Relaxed structures: CoNiSi4

In CoNiSi4, one Si atom in 32 (next to 2 Co, 2 Ni and 6 Si) was replaced by Ga or Ge. All runs used one cell of 48 atoms, in which the atoms and the lattice relaxed.

CoNiSi4 (P4/nmm), relaxed in PBEsol:
{"group": "P4/nmm", "origin": 2, "cell": {"a": 3.774, "c": 10.661}, "sites": [["Co", "2c", 0.25, 0.25, 0.3732], ["Ni", "2c", 0.25, 0.25, 0.8763], ["Si", "2a", 0.25, 0.75, 0], ["Si", "2b", 0.25, 0.75, 0.5], ["Si", "4f", 0.25, 0.75, 0.2541]]}

CoNiSi4 (P4/nmm), relaxed in r2SCAN:
{"group": "P4/nmm", "origin": 2, "cell": {"a": 3.773, "c": 10.668}, "sites": [["Co", "2c", 0.25, 0.25, 0.3731], ["Ni", "2c", 0.25, 0.25, 0.8764], ["Si", "2a", 0.25, 0.75, 0], ["Si", "2b", 0.25, 0.75, 0.5], ["Si", "4f", 0.25, 0.75, 0.2542]]}

Ga substituting for Si (next to 2 Co, 2 Ni and 6 Si) in CoNiSi4 (P4/nmm), 1 in 32, relaxed in PBEsol:
48
Lattice="0 7.5572 0 -7.5548 0 0 3.7774 3.7786 10.687" pbc="T T T"
Si -3.777 7.557 0.013
Ni -3.777 1.894 1.323
Ni 0 1.939 1.279
Ni 0 5.618 1.279
Ni -3.777 5.663 1.323
Si -5.666 1.888 2.719
Si -1.889 1.888 2.719
Si -3.777 3.779 2.719
Si 0 3.779 2.713
Si -5.666 5.669 2.719
Si -1.889 5.669 2.719
Si -3.777 7.557 2.715
Ga 0 7.557 2.69
Co -5.664 3.779 3.993
Co -1.891 3.779 3.993
Co -5.614 7.557 4.032
Co -1.941 7.557 4.032
Si -5.659 1.893 5.349
Si -1.896 1.893 5.349
Si 0 3.779 5.336
Si -5.659 5.664 5.349
Si -1.896 5.664 5.349
Si 0 7.557 5.342
Si -3.777 3.779 5.352
Si -3.777 7.557 5.377
Co -3.777 5.659 6.721
Co 0 5.661 6.691
Co -3.777 9.455 6.721
Co 0 9.453 6.691
Si -3.777 3.779 7.993
Si 0 3.779 7.968
Si -1.881 5.662 7.973
Si 1.881 5.662 7.973
Si -3.777 7.557 7.977
Si 0 7.557 7.95
Si -1.881 9.453 7.973
Si 1.881 9.453 7.973
Ni -1.873 7.557 9.344
Ni 1.873 7.557 9.344
Ni -1.878 3.779 9.369
Ni 1.878 3.779 9.369
Si -3.777 7.557 10.644
Si -3.777 3.779 10.683
Si -1.883 5.675 10.681
Si 1.883 5.675 10.681
Si 0 7.557 10.685
Si -1.883 9.44 10.681
Si 1.883 9.44 10.681

Ge substituting for Si (next to 2 Co, 2 Ni and 6 Si) in CoNiSi4 (P4/nmm), 1 in 32, relaxed in PBEsol:
48
Lattice="0 7.564 0 -7.5596 0 0 3.7798 3.782 10.6771" pbc="T T T"
Si -3.78 7.564 0.004
Ni -3.78 1.894 1.317
Ni 0 1.92 1.296
Ni 0 5.644 1.296
Ni -3.78 5.67 1.317
Si -5.653 1.906 2.716
Si -1.907 1.906 2.716
Si -3.78 3.782 2.716
Si 0 3.782 2.715
Si -5.653 5.658 2.716
Si -1.907 5.658 2.716
Si -3.78 7.564 2.71
Ge 0 7.564 2.697
Co -5.669 3.782 3.992
Co -1.89 3.782 3.992
Co -5.642 7.564 4.005
Co -1.918 7.564 4.005
Si -3.78 3.782 5.346
Si 0 3.782 5.341
Si -5.667 5.672 5.343
Si -1.893 5.672 5.343
Si -5.667 9.456 5.343
Si -1.893 9.456 5.343
Si -3.78 7.564 5.353
Si 0 7.564 5.364
Co -3.78 5.671 6.7
Co 0 5.67 6.692
Co -3.78 9.457 6.7
Co 0 9.458 6.692
Si -3.78 3.782 7.967
Si 0 3.782 7.962
Si -1.888 5.671 7.965
Si 1.888 5.671 7.965
Si -3.78 7.564 7.965
Si 0 7.564 7.961
Si -1.888 9.457 7.965
Si 1.888 9.457 7.965
Ni -1.884 7.564 9.348
Ni 1.884 7.564 9.348
Ni -1.884 3.782 9.356
Ni 1.884 3.782 9.356
Si -3.78 3.782 10.654
Si -1.887 5.676 10.671
Si 1.887 5.676 10.671
Si -3.78 7.564 10.655
Si 0 7.564 10.674
Si -1.887 9.452 10.671
Si 1.887 9.452 10.671

Ge substituting for Si (next to 2 Co, 2 Ni and 6 Si) in CoNiSi4 (P4/nmm), 1 in 32, relaxed in r2SCAN:
48
Lattice="0 7.5581 0 -7.5576 0 0 3.7788 3.7791 10.6863" pbc="T T T"
Si -3.779 7.558 0.003
Ni -3.779 1.893 1.317
Ni 0 1.918 1.297
Ni 0 5.64 1.297
Ni -3.779 5.665 1.317
Si -5.65 1.905 2.719
Si -1.907 1.905 2.719
Si -3.779 3.779 2.72
Si 0 3.779 2.719
Si -5.65 5.653 2.719
Si -1.907 5.653 2.719
Si -3.779 7.558 2.715
Ge 0 7.558 2.701
Co -5.667 3.779 3.994
Co -1.89 3.779 3.994
Co -5.641 7.558 4.007
Co -1.916 7.558 4.007
Si -3.779 3.779 5.35
Si 0 3.779 5.345
Si -5.665 5.668 5.348
Si -1.892 5.668 5.348
Si -5.665 9.448 5.348
Si -1.892 9.448 5.348
Si -3.779 7.558 5.356
Si 0 7.558 5.37
Co -3.779 5.666 6.707
Co 0 5.666 6.7
Co -3.779 9.45 6.707
Co 0 9.451 6.7
Si -3.779 3.779 7.973
Si 0 3.779 7.969
Si -1.888 5.667 7.97
Si 1.888 5.667 7.97
Si -3.779 7.558 7.971
Si 0 7.558 7.968
Si -1.888 9.45 7.97
Si 1.888 9.45 7.97
Ni -1.884 3.779 9.365
Ni 1.884 3.779 9.365
Ni -1.884 7.558 9.358
Ni 1.884 7.558 9.358
Si -3.779 3.779 10.662
Si -1.887 5.672 10.681
Si 1.887 5.672 10.681
Si -3.779 7.558 10.665
Si 0 7.558 10.682
Si -1.887 9.445 10.681
Si 1.887 9.445 10.681
